Hf3Zr3PtNi (R3)

Hf3Zr3PtNi was modelled from Zr6PtPd (Pm-3) by making a 1 + 1 superlattice of Zr and Hf (111) planes, then replacing Pd by Ni.

Our DFT code relaxed the cell in r2SCAN, with our DFT code's soft PAW datasets, plane waves to 500 eV, Gaussian smearing of 0.1 eV. A copy was also relaxed with the hybrid HSE12s+SOC (our DFT code).

Computing times, on virtual CPUs of a shared AMD EPYC server
Method | k-points | One run
r2SCAN (our DFT code) | 7×7×7 | 2.4 min on 1 CPU
r2SCAN+rVV10 (our DFT code) | 7×7×7 | 95 s on 1 CPU
HSE12s+SOC (our DFT code) | 6×6×6 | 8.4 min on 16 CPUs
RPA@r2SCAN (VASP) | n/a | not given
PBEsol+DMFT (w2dynamics) | 6×6×6 | not given
One run is the wall time to compute the 8-atom cell from scratch, at fixed geometry with those k-points, plus any analysis of its bands, orbitals and charges, which differs between methods. The RPA's time for a cell covers about twenty starts of its program, on the primitive cell and several k-meshes, which count as one run. DMFT's k-points and times are for primitive cells, which can have fewer atoms, and one run covers its bands and all the iterations of its loop.

r2SCAN: This metal's shear constants change too much with the k-mesh or smearing to give. The properties listed below are for a state with no moment on Ni. HSE12s+SOC tends to make a metal's bands too wide and its moments too large, so a GGA is often nearer to measurement. HSE12s is a refit of the screened hybrid HSE06, with more exact exchange of half the range. The density of states is a broadened average over interpolated bands, and can be 20% or more from the value at the Fermi level itself.

The crystal is trigonal (R3). Its primitive cell in JSON:
{"lattice_angstrom": [[3.8071, 2.198, 3.1049], [3.8071, -2.198, -3.1049], [0.0, 4.3961, -3.1049]], "species": ["Hf", "Hf", "Hf", "Zr", "Zr", "Zr", "Ni", "Pt"], "fractional": [[0.4973, 0.751, 0.9991], [0.0009, 0.5027, 0.751], [0.249, 0.9991, 0.5027], [0.4974, 0.2468, 0.9995], [0.0005, 0.5026, 0.2468], [0.7532, 0.9995, 0.5026], [0.0025, 0.9975, 0.9975], [0.4991, 0.5009, 0.5009]]}

Property | Method and value
Formation energy (eV/atom) | r2SCAN gives −0.298
Volume per atom (Å³) | r2SCAN gives 19.49, HSE12s+SOC gives 19.61
Bulk modulus (GPa) | r2SCAN gives 131
Density of states at E_F (states/eV per atom) | r2SCAN gives 1.11, HSE12s+SOC gives 0.89

It has no band gap in r2SCAN, and the states at the Fermi level are mainly Zr d and Hf d. It has none in HSE12s+SOC either. Dynamical mean-field theory (PBEsol+DMFT in w2dynamics; U = 8.5 eV and J = 0.93 eV on Ni d) describes the paramagnet at 600 K. Such results depend on U and J. The paramagnet is a Fermi liquid. It has a mass enhancement of 1.0 and no large unscreened d moment.

At 0 K, PBEsol in our DFT code finds no imaginary vibration at the zone centre, though the machine-learned potential PET-OMat-S finds it unstable, with imaginary vibration in a supercell of 64 atoms (down to 29i cm⁻¹). The RPA's numerical error is about 5 meV per atom in a crystal with a clear gap and 15 in one without, or at times three times that, so it doesn't resolve smaller differences. Its formation energies count from magnetic elements whose own energies can be 0.1 to 0.2 eV per atom off. In RPA@r2SCAN (VASP), at the r2SCAN geometry, this crystal's formation energy from the elements is −0.277 eV/atom.